Relaxed structures: InAl3As3Sb

In InAl3As3Sb, every Sb atom was replaced by P or Bi. Each began in the structure of InAl3As3Sb, and the atoms and the lattice relaxed within its symmetry.

InAl3As3Sb (P3m1), relaxed in BEEF-vdW (VASP):
{"group": "P3m1", "cell": {"a": 4.222, "c": 13.945}, "sites": [["Al", "1a", 0, 0, 0.239], ["Al", "1c", "2/3", "1/3", 0.0039], ["Al", "1c", "2/3", "1/3", 0.5051], ["As", "1a", 0, 0, 0.949], ["As", "1c", "2/3", "1/3", 0.1837], ["As", "1c", "2/3", "1/3", 0.6832], ["In", "1a", 0, 0, 0.7555], ["Sb", "1a", 0, 0, 0.4327]]}

InAl3As3Sb (P3m1), relaxed in LAK (VASP):
{"group": "P3m1", "cell": {"a": 4.218, "c": 13.935}, "sites": [["Al", "1a", 0, 0, 0.2387], ["Al", "1c", "2/3", "1/3", 0.0038], ["Al", "1c", "2/3", "1/3", 0.5057], ["As", "1a", 0, 0, 0.9487], ["As", "1c", "2/3", "1/3", 0.1833], ["As", "1c", "2/3", "1/3", 0.6835], ["In", "1a", 0, 0, 0.7554], ["Sb", "1a", 0, 0, 0.4329]]}

InAl3As3Sb (P3m1), relaxed in LDA (SIESTA):
{"group": "P3m1", "cell": {"a": 4.145, "c": 13.649}, "sites": [["Al", "1a", 0, 0, 0.2387], ["Al", "1c", "2/3", "1/3", 0.0027], ["Al", "1c", "2/3", "1/3", 0.5055], ["As", "1a", 0, 0, 0.9483], ["As", "1c", "2/3", "1/3", 0.1835], ["As", "1c", "2/3", "1/3", 0.6847], ["In", "1a", 0, 0, 0.7558], ["Sb", "1a", 0, 0, 0.4328]]}

InAl3As3P (P3m1), relaxed in r2SCAN (our DFT code):
{"group": "P3m1", "cell": {"a": 4.04, "c": 13.333}, "sites": [["Al", "1a", 0, 0, 0.2556], ["Al", "1c", "2/3", "1/3", 0.0088], ["Al", "1c", "2/3", "1/3", 0.488], ["As", "1a", 0, 0, 0.9487], ["As", "1c", "2/3", "1/3", 0.1939], ["As", "1c", "2/3", "1/3", 0.6717], ["In", "1a", 0, 0, 0.7511], ["P", "1a", 0, 0, 0.4343]]}

InAl3As3P (P3m1), relaxed in PBEsol (our DFT code):
{"group": "P3m1", "cell": {"a": 4.035, "c": 13.293}, "sites": [["Al", "1a", 0, 0, 0.2557], ["Al", "1c", "2/3", "1/3", 0.0086], ["Al", "1c", "2/3", "1/3", 0.4876], ["As", "1a", 0, 0, 0.9484], ["As", "1c", "2/3", "1/3", 0.1941], ["As", "1c", "2/3", "1/3", 0.6718], ["In", "1a", 0, 0, 0.751], ["P", "1a", 0, 0, 0.4348]]}

InAl3As3P (P3m1), relaxed in BEEF-vdW (VASP):
{"group": "P3m1", "cell": {"a": 4.084, "c": 13.507}, "sites": [["Al", "1a", 0, 0, 0.2564], ["Al", "1c", "2/3", "1/3", 0.0098], ["Al", "1c", "2/3", "1/3", 0.4868], ["As", "1a", 0, 0, 0.9494], ["As", "1c", "2/3", "1/3", 0.1946], ["As", "1c", "2/3", "1/3", 0.6703], ["In", "1a", 0, 0, 0.7508], ["P", "1a", 0, 0, 0.4339]]}

InAl3As3P (P3m1), relaxed in LAK (VASP):
{"group": "P3m1", "cell": {"a": 4.079, "c": 13.482}, "sites": [["Al", "1a", 0, 0, 0.2561], ["Al", "1c", "2/3", "1/3", 0.0096], ["Al", "1c", "2/3", "1/3", 0.4874], ["As", "1a", 0, 0, 0.9493], ["As", "1c", "2/3", "1/3", 0.1944], ["As", "1c", "2/3", "1/3", 0.6707], ["In", "1a", 0, 0, 0.7507], ["P", "1a", 0, 0, 0.4337]]}

InAl3As3Bi (P3m1), relaxed in PBEsol (our DFT code):
{"group": "P3m1", "cell": {"a": 4.189, "c": 13.821}, "sites": [["Al", "1a", 0, 0, 0.2331], ["Al", "1c", "2/3", "1/3", 0.0014], ["Al", "1c", "2/3", "1/3", 0.511], ["As", "1a", 0, 0, 0.9488], ["As", "1c", "2/3", "1/3", 0.1808], ["As", "1c", "2/3", "1/3", 0.6883], ["Bi", "1a", 0, 0, 0.431], ["In", "1a", 0, 0, 0.7575]]}

InAl3As3Bi (P3m1), relaxed in BEEF-vdW (VASP):
{"group": "P3m1", "cell": {"a": 4.256, "c": 14.094}, "sites": [["Al", "1a", 0, 0, 0.2341], ["Al", "1c", "2/3", "1/3", 0.0024], ["Al", "1c", "2/3", "1/3", 0.5105], ["As", "1a", 0, 0, 0.9489], ["As", "1c", "2/3", "1/3", 0.1807], ["As", "1c", "2/3", "1/3", 0.6867], ["Bi", "1a", 0, 0, 0.4316], ["In", "1a", 0, 0, 0.7571]]}

InAl3As3Bi (P3m1), relaxed in LAK (VASP):
{"group": "P3m1", "cell": {"a": 4.251, "c": 14.077}, "sites": [["Al", "1a", 0, 0, 0.2343], ["Al", "1c", "2/3", "1/3", 0.0023], ["Al", "1c", "2/3", "1/3", 0.5109], ["As", "1a", 0, 0, 0.9484], ["As", "1c", "2/3", "1/3", 0.1803], ["As", "1c", "2/3", "1/3", 0.6869], ["Bi", "1a", 0, 0, 0.4322], ["In", "1a", 0, 0, 0.7567]]}

InAl3As3Bi (P3m1), relaxed in LDA (SIESTA):
{"group": "P3m1", "cell": {"a": 4.174, "c": 13.78}, "sites": [["Al", "1a", 0, 0, 0.234], ["Al", "1c", "2/3", "1/3", 0.0014], ["Al", "1c", "2/3", "1/3", 0.5106], ["As", "1a", 0, 0, 0.9483], ["As", "1c", "2/3", "1/3", 0.1807], ["As", "1c", "2/3", "1/3", 0.688], ["Bi", "1a", 0, 0, 0.4316], ["In", "1a", 0, 0, 0.7573]]}
